Relaxed structures: InAlSb2

In InAlSb2, one Al atom in 8 (site 2 of 2) was replaced by Si, Zn or Ge. All runs used one cell of 32 atoms, in which the atoms and the lattice relaxed.

InAlSb2 (R3m), relaxed in r2SCAN+rVV10:
{"group": "R3m", "cell": {"a": 4.481, "c": 43.941}, "sites": [["Al", "3a", 0, 0, 0.498], ["Al", "3a", 0, 0, 0.7517], ["In", "3a", 0, 0, 0.0021], ["In", "3a", 0, 0, 0.2484], ["Sb", "3a", 0, 0, 0.0664], ["Sb", "3a", 0, 0, 0.3123], ["Sb", "3a", 0, 0, 0.5585], ["Sb", "3a", 0, 0, 0.8126]]}

Si substituting for Al (site 2 of 2) in InAlSb2 (R3m), 1 in 8, relaxed in r2SCAN:
{"group": "R3m", "cell": {"a": 9.021, "c": 44.017}, "sites": [["Al", "3a", 0, 0, 0.2519], ["Al", "9b", 0.0009, 0.5004, 0.9983], ["Al", "9b", 0.167, 0.3341, 0.5852], ["In", "3a", 0, 0, 0.502], ["In", "3a", 0, 0, 0.7488], ["In", "9b", 0.0006, 0.5003, 0.7478], ["In", "9b", 0.1671, 0.3342, 0.8355], ["Sb", "3a", 0, 0, 0.0565], ["Sb", "3a", 0, 0, 0.3128], ["Sb", "3a", 0, 0, 0.5669], ["Sb", "3a", 0, 0, 0.8128], ["Sb", "9b", 0.0008, 0.5004, 0.812], ["Sb", "9b", 0.0012, 0.5006, 0.313], ["Sb", "9b", 0.1667, 0.3335, 0.9], ["Sb", "9b", 0.1672, 0.3343, 0.392], ["Si", "3a", 0, 0, 0.9969]]}

Si substituting for Al (site 2 of 2) in InAlSb2 (R3m), 1 in 8, relaxed in PBEsol:
{"group": "R3m", "cell": {"a": 8.979, "c": 43.841}, "sites": [["Al", "3a", 0, 0, 0.7483], ["Al", "9b", 0.0018, 0.5009, 0.7483], ["Al", "9b", 0.1676, 0.3351, 0.3351], ["In", "3a", 0, 0, 0.2511], ["In", "3a", 0, 0, 0.4977], ["In", "9b", 0.0005, 0.5002, 0.2521], ["In", "9b", 0.0009, 0.5004, 0.498], ["Sb", "3a", 0, 0, 0.1872], ["Sb", "3a", 0, 0, 0.4328], ["Sb", "3a", 0, 0, 0.6874], ["Sb", "3a", 0, 0, 0.943], ["Sb", "9b", 0.0004, 0.5002, 0.4335], ["Sb", "9b", 0.0013, 0.5006, 0.687], ["Sb", "9b", 0.0013, 0.5007, 0.9414], ["Sb", "9b", 0.1668, 0.3336, 0.5213], ["Si", "3a", 0, 0, 0.0026]]}

Si substituting for Al (site 2 of 2) in InAlSb2 (R3m), 1 in 8, relaxed in r2SCAN+rVV10:
{"group": "R3m", "cell": {"a": 8.981, "c": 43.804}, "sites": [["Al", "3a", 0, 0, 0.7519], ["Al", "9b", 0.0007, 0.5003, 0.4983], ["Al", "9b", 0.167, 0.334, 0.0852], ["In", "3a", 0, 0, 0.0019], ["In", "3a", 0, 0, 0.2489], ["In", "9b", 0.0009, 0.5005, 0.2478], ["In", "9b", 0.1672, 0.3343, 0.3355], ["Sb", "3a", 0, 0, 0.0668], ["Sb", "3a", 0, 0, 0.3128], ["Sb", "3a", 0, 0, 0.5564], ["Sb", "3a", 0, 0, 0.8129], ["Sb", "9b", 0.0009, 0.5005, 0.312], ["Sb", "9b", 0.0014, 0.5007, 0.813], ["Sb", "9b", 0.1668, 0.3335, 0.4], ["Sb", "9b", 0.1672, 0.3344, 0.892], ["Si", "3a", 0, 0, 0.4966]]}

Si substituting for Al (site 2 of 2) in InAlSb2 (R3m), 1 in 8, relaxed in HSE06:
{"group": "R3m", "cell": {"a": 9.01, "c": 43.907}, "sites": [["Al", "3a", 0, 0, 0.748], ["Al", "9b", 0, 0.5, 0.748], ["Al", "9b", 0.1668, 0.3336, 0.335], ["In", "3a", 0, 0, 0.2512], ["In", "3a", 0, 0, 0.4983], ["In", "9b", 0.0008, 0.5004, 0.4978], ["In", "9b", 0.1673, 0.3346, 0.5857], ["Sb", "3a", 0, 0, 0.1871], ["Sb", "3a", 0, 0, 0.4334], ["Sb", "3a", 0, 0, 0.687], ["Sb", "3a", 0, 0, 0.9438], ["Sb", "9b", 0.0001, 0.5, 0.4333], ["Sb", "9b", 0.001, 0.5005, 0.9412], ["Sb", "9b", 0.1673, 0.3347, 0.5214], ["Sb", "9b", 0.168, 0.3361, 0.0202], ["Si", "3a", 0, 0, 0.0038]]}

Zn substituting for Al (site 2 of 2) in InAlSb2 (R3m), 1 in 8, relaxed in r2SCAN:
{"group": "R3m", "cell": {"a": 8.965, "c": 44.262}, "sites": [["Al", "3a", 0, 0, 0.7478], ["Al", "9b", 0.0041, 0.5021, 0.0029], ["Al", "9b", 0.1675, 0.335, 0.0807], ["In", "3a", 0, 0, 0.2519], ["In", "3a", 0, 0, 0.4973], ["In", "9b", 0.1668, 0.3336, 0.8303], ["In", "9b", 0.169, 0.338, 0.5848], ["Sb", "3a", 0, 0, 0.1881], ["Sb", "3a", 0, 0, 0.4337], ["Sb", "3a", 0, 0, 0.6872], ["Sb", "3a", 0, 0, 0.9436], ["Sb", "9b", 0.0039, 0.502, 0.6872], ["Sb", "9b", 0.1667, 0.3335, 0.5212], ["Sb", "9b", 0.167, 0.334, 0.7665], ["Sb", "9b", 0.1674, 0.3349, 0.2755], ["Zn", "3a", 0, 0, 0.0032]]}

Zn substituting for Al (site 2 of 2) in InAlSb2 (R3m), 1 in 8, relaxed in PBEsol:
{"group": "R3m", "cell": {"a": 8.922, "c": 44.026}, "sites": [["Al", "3a", 0, 0, 0.7478], ["Al", "9b", 0.0044, 0.5022, 0.003], ["Al", "9b", 0.1675, 0.335, 0.0807], ["In", "3a", 0, 0, 0.2519], ["In", "3a", 0, 0, 0.4973], ["In", "9b", 0.1669, 0.3337, 0.8303], ["In", "9b", 0.1692, 0.3385, 0.5848], ["Sb", "3a", 0, 0, 0.1882], ["Sb", "3a", 0, 0, 0.4337], ["Sb", "3a", 0, 0, 0.6871], ["Sb", "3a", 0, 0, 0.9439], ["Sb", "9b", 0.0052, 0.5026, 0.687], ["Sb", "9b", 0.1668, 0.3336, 0.5212], ["Sb", "9b", 0.167, 0.3341, 0.7665], ["Sb", "9b", 0.1676, 0.3352, 0.2754], ["Zn", "3a", 0, 0, 0.0033]]}

Zn substituting for Al (site 2 of 2) in InAlSb2 (R3m), 1 in 8, relaxed in r2SCAN+rVV10:
{"group": "R3m", "cell": {"a": 8.924, "c": 44.08}, "sites": [["Al", "3a", 0, 0, 0.2522], ["Al", "9b", 0.0017, 0.5008, 0.2526], ["Al", "9b", 0.1687, 0.3374, 0.3305], ["In", "3a", 0, 0, 0.5027], ["In", "3a", 0, 0, 0.7482], ["In", "9b", 0.0003, 0.5002, 0.503], ["In", "9b", 0.0049, 0.5024, 0.7486], ["Sb", "3a", 0, 0, 0.0562], ["Sb", "3a", 0, 0, 0.3128], ["Sb", "3a", 0, 0, 0.5663], ["Sb", "3a", 0, 0, 0.8119], ["Sb", "9b", 0.0002, 0.5001, 0.8121], ["Sb", "9b", 0.0007, 0.5003, 0.5668], ["Sb", "9b", 0.0017, 0.5008, 0.0579], ["Sb", "9b", 0.1688, 0.3376, 0.6462], ["Zn", "3a", 0, 0, 0.9967]]}

Zn substituting for Al (site 2 of 2) in InAlSb2 (R3m), 1 in 8, relaxed in HSE06:
{"group": "R3m", "cell": {"a": 8.95, "c": 44.291}, "sites": [["Al", "3a", 0, 0, 0.2478], ["Al", "9b", 0.0042, 0.5021, 0.5029], ["Al", "9b", 0.1677, 0.3353, 0.5807], ["In", "3a", 0, 0, 0.7517], ["In", "3a", 0, 0, 0.9973], ["In", "9b", 0.1668, 0.3336, 0.3303], ["In", "9b", 0.1688, 0.3377, 0.0846], ["Sb", "3a", 0, 0, 0.1872], ["Sb", "3a", 0, 0, 0.4434], ["Sb", "3a", 0, 0, 0.6881], ["Sb", "3a", 0, 0, 0.9338], ["Sb", "9b", 0.0028, 0.5014, 0.1873], ["Sb", "9b", 0.1667, 0.3334, 0.0212], ["Sb", "9b", 0.167, 0.334, 0.2665], ["Sb", "9b", 0.1674, 0.3348, 0.7755], ["Zn", "3a", 0, 0, 0.5033]]}

Ge substituting for Al (site 2 of 2) in InAlSb2 (R3m), 1 in 8, spin-polarized, relaxed in r2SCAN:
{"group": "R3m", "cell": {"a": 9.029, "c": 44.091}, "sites": [["Al", "3a", 0, 0, 0.2519], ["Al", "9b", 0.0006, 0.5003, 0.2517], ["Al", "9b", 0.0007, 0.5004, 0.9983], ["Ge", "3a", 0, 0, 0.9967], ["In", "3a", 0, 0, 0.5018], ["In", "3a", 0, 0, 0.7486], ["In", "9b", 0.1667, 0.3334, 0.0815], ["In", "9b", 0.1669, 0.3338, 0.8355], ["Sb", "3a", 0, 0, 0.058], ["Sb", "3a", 0, 0, 0.3128], ["Sb", "3a", 0, 0, 0.5663], ["Sb", "3a", 0, 0, 0.8126], ["Sb", "9b", 0, 0.5, 0.5667], ["Sb", "9b", 0.0006, 0.5003, 0.8122], ["Sb", "9b", 0.0084, 0.5042, 0.3125], ["Sb", "9b", 0.167, 0.3339, 0.392]]}

Ge substituting for Al (site 2 of 2) in InAlSb2 (R3m), 1 in 8, spin-polarized, relaxed in PBEsol:
{"group": "R3m", "cell": {"a": 8.993, "c": 43.879}, "sites": [["Al", "3a", 0, 0, 0.2482], ["Al", "9b", 0.1668, 0.3336, 0.5818], ["Al", "9b", 0.1673, 0.3346, 0.835], ["Ge", "3a", 0, 0, 0.5032], ["In", "3a", 0, 0, 0.7512], ["In", "3a", 0, 0, 0.9982], ["In", "9b", 0.0002, 0.5001, 0.7518], ["In", "9b", 0.0005, 0.5002, 0.9978], ["Sb", "3a", 0, 0, 0.1872], ["Sb", "3a", 0, 0, 0.4419], ["Sb", "3a", 0, 0, 0.6873], ["Sb", "3a", 0, 0, 0.9337], ["Sb", "9b", 0.0001, 0.5, 0.9334], ["Sb", "9b", 0.0008, 0.5004, 0.4412], ["Sb", "9b", 0.167, 0.334, 0.0211], ["Sb", "9b", 0.1704, 0.3408, 0.5208]]}

Ge substituting for Al (site 2 of 2) in InAlSb2 (R3m), 1 in 8, spin-polarized, relaxed in r2SCAN+rVV10:
{"group": "R3m", "cell": {"a": 8.99, "c": 43.887}, "sites": [["Al", "3a", 0, 0, 0.2519], ["Al", "9b", 0.0008, 0.5004, 0.9984], ["Al", "9b", 0.0008, 0.5004, 0.2516], ["Ge", "3a", 0, 0, 0.9964], ["In", "3a", 0, 0, 0.5016], ["In", "3a", 0, 0, 0.7488], ["In", "9b", 0.0005, 0.5002, 0.7481], ["In", "9b", 0.1669, 0.3338, 0.8356], ["Sb", "3a", 0, 0, 0.0578], ["Sb", "3a", 0, 0, 0.3129], ["Sb", "3a", 0, 0, 0.5661], ["Sb", "3a", 0, 0, 0.8127], ["Sb", "9b", 0, 0.5, 0.5667], ["Sb", "9b", 0.001, 0.5005, 0.8122], ["Sb", "9b", 0.0087, 0.5043, 0.3125], ["Sb", "9b", 0.167, 0.3339, 0.3921]]}

Ge substituting for Al (site 2 of 2) in InAlSb2 (R3m), 1 in 8, spin-polarized, relaxed in HSE06:
{"group": "R3m", "cell": {"a": 9.017, "c": 44.016}, "sites": [["Al", "3a", 0, 0, 0.752], ["Al", "9b", 0.0005, 0.5003, 0.4985], ["Al", "9b", 0.0013, 0.5007, 0.7517], ["Ge", "3a", 0, 0, 0.4961], ["In", "3a", 0, 0, 0.0015], ["In", "3a", 0, 0, 0.2487], ["In", "9b", 0.0007, 0.5004, 0.2481], ["In", "9b", 0.1669, 0.3338, 0.3356], ["Sb", "3a", 0, 0, 0.066], ["Sb", "3a", 0, 0, 0.3127], ["Sb", "3a", 0, 0, 0.5576], ["Sb", "3a", 0, 0, 0.8129], ["Sb", "9b", 0, 0.5, 0.0667], ["Sb", "9b", 0.001, 0.5005, 0.3122], ["Sb", "9b", 0.0097, 0.5049, 0.8126], ["Sb", "9b", 0.167, 0.3339, 0.8922]]}
